Relaxed structures: Ba3ZnO4

In Ba3ZnO4, every Ba atom was replaced by Ca, Sr or Pb. Each began in the structure of Ba3ZnO4, and the atoms and the lattice relaxed within its symmetry.

Ca3ZnO4 (Amm2), relaxed in PBEsol (VASP):
{"group": "Amm2", "cell": {"a": 3.629, "b": 8.793, "c": 8.228}, "sites": [["Ca", "2a", 0, 0, 0.8242], ["Ca", "4e", 0.5, 0.1858, 0.4925], ["O", "2b", 0.5, 0, 0.296], ["O", "2b", 0.5, 0, 0.6762], ["O", "4d", 0, 0.1747, 0.0201], ["Zn", "2a", 0, 0, 0.1784]]}

Ca3ZnO4 (Amm2), relaxed in r2SCAN (VASP):
{"group": "Amm2", "cell": {"a": 3.66, "b": 8.831, "c": 8.27}, "sites": [["Ca", "2a", 0, 0, 0.8239], ["Ca", "4e", 0.5, 0.1862, 0.4921], ["O", "2b", 0.5, 0, 0.2945], ["O", "2b", 0.5, 0, 0.6766], ["O", "4d", 0, 0.1745, 0.0212], ["Zn", "2a", 0, 0, 0.1782]]}

Sr3ZnO4 (Amm2), unstable to distortion according to a learned potential, relaxed in PBEsol (VASP) (doubtful: two programs disagree under PBEsol):
{"group": "Amm2", "cell": {"a": 3.831, "b": 9.346, "c": 8.543}, "sites": [["O", "2b", 0.5, 0, 0.286], ["O", "2b", 0.5, 0, 0.6717], ["O", "4d", 0, 0.17, 0.0333], ["Sr", "2a", 0, 0, 0.8258], ["Sr", "4e", 0.5, 0.1886, 0.4864], ["Zn", "2a", 0, 0, 0.1771]]}

Sr3ZnO4 (Amm2), unstable to distortion according to a learned potential, relaxed in r2SCAN (VASP) (doubtful: two programs disagree under PBEsol):
{"group": "Amm2", "cell": {"a": 3.868, "b": 9.373, "c": 8.574}, "sites": [["O", "2b", 0.5, 0, 0.2847], ["O", "2b", 0.5, 0, 0.6721], ["O", "4d", 0, 0.1698, 0.0345], ["Sr", "2a", 0, 0, 0.8251], ["Sr", "4e", 0.5, 0.1894, 0.4859], ["Zn", "2a", 0, 0, 0.1773]]}

ZnPb3O4 (Amm2), unstable to distortion according to a learned potential, relaxed in PBEsol (VASP) (doubtful: two programs disagree under PBEsol):
{"group": "Amm2", "cell": {"a": 3.672, "b": 9.397, "c": 8.915}, "sites": [["O", "2b", 0.5, 0, 0.2756], ["O", "2b", 0.5, 0, 0.6643], ["O", "4d", 0, 0.1674, 0.0377], ["Pb", "2a", 0, 0, 0.8344], ["Pb", "4e", 0.5, 0.1845, 0.483], ["Zn", "2a", 0, 0, 0.1845]]}

ZnPb3O4 (Amm2), unstable to distortion according to a learned potential, relaxed in r2SCAN (VASP) (doubtful: two programs disagree under PBEsol):
{"group": "Amm2", "cell": {"a": 3.709, "b": 9.422, "c": 8.87}, "sites": [["O", "2b", 0.5, 0, 0.2757], ["O", "2b", 0.5, 0, 0.6608], ["O", "4d", 0, 0.1672, 0.0406], ["Pb", "2a", 0, 0, 0.8334], ["Pb", "4e", 0.5, 0.1868, 0.4814], ["Zn", "2a", 0, 0, 0.1862]]}

Sr3ZnO4 (Amm2), held on the lattice of Ba3ZnO4, relaxed in HSE06 (VASP) (doubtful: two programs disagree under PBEsol):
{"group": "Amm2", "cell": {"a": 4.007, "b": 9.887, "c": 8.96}, "sites": [["O", "2b", 0.5, 0, 0.2928], ["O", "2b", 0.5, 0, 0.6736], ["O", "4d", 0, 0.1661, 0.0261], ["Sr", "2a", 0, 0, 0.8255], ["Sr", "4e", 0.5, 0.1871, 0.4939], ["Zn", "2a", 0, 0, 0.1681]]}

Sr3ZnO4 (Amm2), held on the lattice of Ba3ZnO4, relaxed in PBEsol (VASP) (doubtful: two programs disagree under PBEsol):
{"group": "Amm2", "cell": {"a": 3.988, "b": 9.828, "c": 8.757}, "sites": [["O", "2b", 0.5, 0, 0.2914], ["O", "2b", 0.5, 0, 0.6727], ["O", "4d", 0, 0.1673, 0.0282], ["Sr", "2a", 0, 0, 0.8254], ["Sr", "4e", 0.5, 0.1877, 0.4918], ["Zn", "2a", 0, 0, 0.1704]]}

Sr3ZnO4 (Amm2), held on the lattice of Ba3ZnO4, relaxed in r2SCAN (VASP) (doubtful: two programs disagree under PBEsol):
{"group": "Amm2", "cell": {"a": 4.054, "b": 9.848, "c": 8.759}, "sites": [["O", "2b", 0.5, 0, 0.2903], ["O", "2b", 0.5, 0, 0.6738], ["O", "4d", 0, 0.1671, 0.0297], ["Sr", "2a", 0, 0, 0.8239], ["Sr", "4e", 0.5, 0.1888, 0.4913], ["Zn", "2a", 0, 0, 0.1701]]}
